Relaxed structures: BaBiO3

Biaxial strain was applied to BaBiO3 in the (100) plane. Positive strain is tensile. The atoms and the rest of the lattice relaxed, so that the only stress is the imposed one.

BaBiO3 (C2/m), relaxed in PBE+D3(BJ) (Quantum ESPRESSO):
{"group": "C2/m", "cell": {"a": 10.68, "b": 6.172, "c": 6.235, "beta": 125.34}, "sites": [["Ba", "4i", 0.249, 0, 0.7412], ["Bi", "2a", 0, 0, 0], ["Bi", "2d", 0, 0.5, 0.5], ["O", "4i", 0.241, 0.5, 0.8186], ["O", "8j", 0.0431, 0.256, 0.303]]}

BaBiO3 (C2/m), relaxed in r2SCAN+D4 (VASP):
{"group": "C2/m", "cell": {"a": 10.631, "b": 6.145, "c": 6.205, "beta": 125.36}, "sites": [["Ba", "4i", 0.249, 0, 0.7422], ["Bi", "2a", 0, 0, 0], ["Bi", "2d", 0, 0.5, 0.5], ["O", "4i", 0.2406, 0.5, 0.8151], ["O", "8j", 0.041, 0.2566, 0.3014]]}

BaBiO3 (C2/m), +1% biaxial strain in the (100) plane, relaxed in PBE (GPAW):
{"group": "C2/m", "cell": {"a": 10.744, "b": 6.276, "c": 6.326, "beta": 125.78}, "sites": [["Ba", "4i", 0.249, 0, 0.7411], ["Bi", "2a", 0, 0, 0], ["Bi", "2d", 0, 0.5, 0.5], ["O", "4i", 0.2407, 0.5, 0.8173], ["O", "8j", 0.0416, 0.2571, 0.3024]]}

BaBiO3 (C2/m), +1% biaxial strain in the (100) plane, relaxed in r2SCAN+D4 (VASP):
{"group": "C2/m", "cell": {"a": 10.633, "b": 6.207, "c": 6.266, "beta": 125.87}, "sites": [["Ba", "4i", 0.2491, 0, 0.7425], ["Bi", "2a", 0, 0, 0], ["Bi", "2d", 0, 0.5, 0.5], ["O", "4i", 0.2408, 0.5, 0.817], ["O", "8j", 0.0406, 0.257, 0.3015]]}

BaBiO3 (C2/m), +1% biaxial strain in the (100) plane, relaxed in PBE+D3(BJ) (CP2K):
{"group": "C2/m", "cell": {"a": 10.769, "b": 6.279, "c": 6.353, "beta": 125.81}, "sites": [["Ba", "4i", 0.2491, 0, 0.7409], ["Bi", "2a", 0, 0, 0], ["Bi", "2d", 0, 0.5, 0.5], ["O", "4i", 0.2418, 0.5, 0.8229], ["O", "8j", 0.0445, 0.2556, 0.3044]]}

BaBiO3 (C2/m), +2% biaxial strain in the (100) plane, relaxed in PBE (GPAW):
{"group": "C2/m", "cell": {"a": 10.744, "b": 6.338, "c": 6.388, "beta": 126.27}, "sites": [["Ba", "4i", 0.249, 0, 0.741], ["Bi", "2a", 0, 0, 0], ["Bi", "2d", 0, 0.5, 0.5], ["O", "4i", 0.2409, 0.5, 0.8194], ["O", "8j", 0.0416, 0.2575, 0.303]]}

BaBiO3 (C2/m), +2% biaxial strain in the (100) plane, relaxed in r2SCAN+D4 (VASP):
{"group": "C2/m", "cell": {"a": 10.637, "b": 6.269, "c": 6.328, "beta": 126.36}, "sites": [["Ba", "4i", 0.2491, 0, 0.7426], ["Bi", "2a", 0, 0, 0], ["Bi", "2d", 0, 0.5, 0.5], ["O", "4i", 0.241, 0.5, 0.8191], ["O", "8j", 0.0406, 0.2575, 0.3019]]}

BaBiO3 (C2/m), +2% biaxial strain in the (100) plane, relaxed in PBE+D3(BJ) (CP2K):
{"group": "C2/m", "cell": {"a": 10.771, "b": 6.341, "c": 6.416, "beta": 126.3}, "sites": [["Ba", "4i", 0.2491, 0, 0.7409], ["Bi", "2a", 0, 0, 0], ["Bi", "2d", 0, 0.5, 0.5], ["O", "4i", 0.242, 0.5, 0.8252], ["O", "8j", 0.0445, 0.256, 0.3048]]}

BaBiO3 (C2/m), +3% biaxial strain in the (100) plane, relaxed in PBE (GPAW):
{"group": "C2/m", "cell": {"a": 10.748, "b": 6.4, "c": 6.451, "beta": 126.74}, "sites": [["Ba", "4i", 0.249, 0, 0.7407], ["Bi", "2a", 0, 0, 0], ["Bi", "2d", 0, 0.5, 0.5], ["O", "4i", 0.2411, 0.5, 0.8214], ["O", "8j", 0.0418, 0.258, 0.3038]]}

BaBiO3 (C2/m), +3% biaxial strain in the (100) plane, relaxed in PBE+D3(BJ) (Quantum ESPRESSO):
{"group": "C2/m", "cell": {"a": 10.685, "b": 6.357, "c": 6.422, "beta": 126.82}, "sites": [["Ba", "4i", 0.2491, 0, 0.7409], ["Bi", "2a", 0, 0, 0], ["Bi", "2d", 0, 0.5, 0.5], ["O", "4i", 0.2415, 0.5, 0.8251], ["O", "8j", 0.0432, 0.2572, 0.3046]]}

BaBiO3 (C2/m), +3% biaxial strain in the (100) plane, relaxed in r2SCAN+D4 (VASP):
{"group": "C2/m", "cell": {"a": 10.643, "b": 6.33, "c": 6.39, "beta": 126.84}, "sites": [["Ba", "4i", 0.2491, 0, 0.7425], ["Bi", "2a", 0, 0, 0], ["Bi", "2d", 0, 0.5, 0.5], ["O", "4i", 0.2413, 0.5, 0.8211], ["O", "8j", 0.0406, 0.2579, 0.3024]]}

BaBiO3 (C2/m), +3% biaxial strain in the (100) plane, other dimensions held, relaxed in PBE (GPAW):
{"group": "C2/m", "cell": {"a": 10.856, "b": 6.4, "c": 6.451, "beta": 126.07}, "sites": [["Ba", "4i", 0.2485, 0, 0.7393], ["Bi", "2a", 0, 0, 0], ["Bi", "2d", 0, 0.5, 0.5], ["O", "4i", 0.2405, 0.5, 0.8171], ["O", "8j", 0.0416, 0.2577, 0.3035]]}

BaBiO3 (C2/m), +3% biaxial strain in the (100) plane, other dimensions held, relaxed in r2SCAN+D4 (VASP):
{"group": "C2/m", "cell": {"a": 10.739, "b": 6.33, "c": 6.39, "beta": 126.16}, "sites": [["Ba", "4i", 0.2485, 0, 0.7413], ["Bi", "2a", 0, 0, 0], ["Bi", "2d", 0, 0.5, 0.5], ["O", "4i", 0.2407, 0.5, 0.8158], ["O", "8j", 0.0398, 0.2576, 0.3016]]}

BaBiO3 (C2/m), +3% biaxial strain in the (100) plane, other dimensions held, relaxed in PBE+D3(BJ) (CP2K):
{"group": "C2/m", "cell": {"a": 10.878, "b": 6.403, "c": 6.479, "beta": 126.11}, "sites": [["Ba", "4i", 0.2486, 0, 0.7395], ["Bi", "2a", 0, 0, 0], ["Bi", "2d", 0, 0.5, 0.5], ["O", "4i", 0.2417, 0.5, 0.8236], ["O", "8j", 0.0447, 0.2561, 0.3054]]}
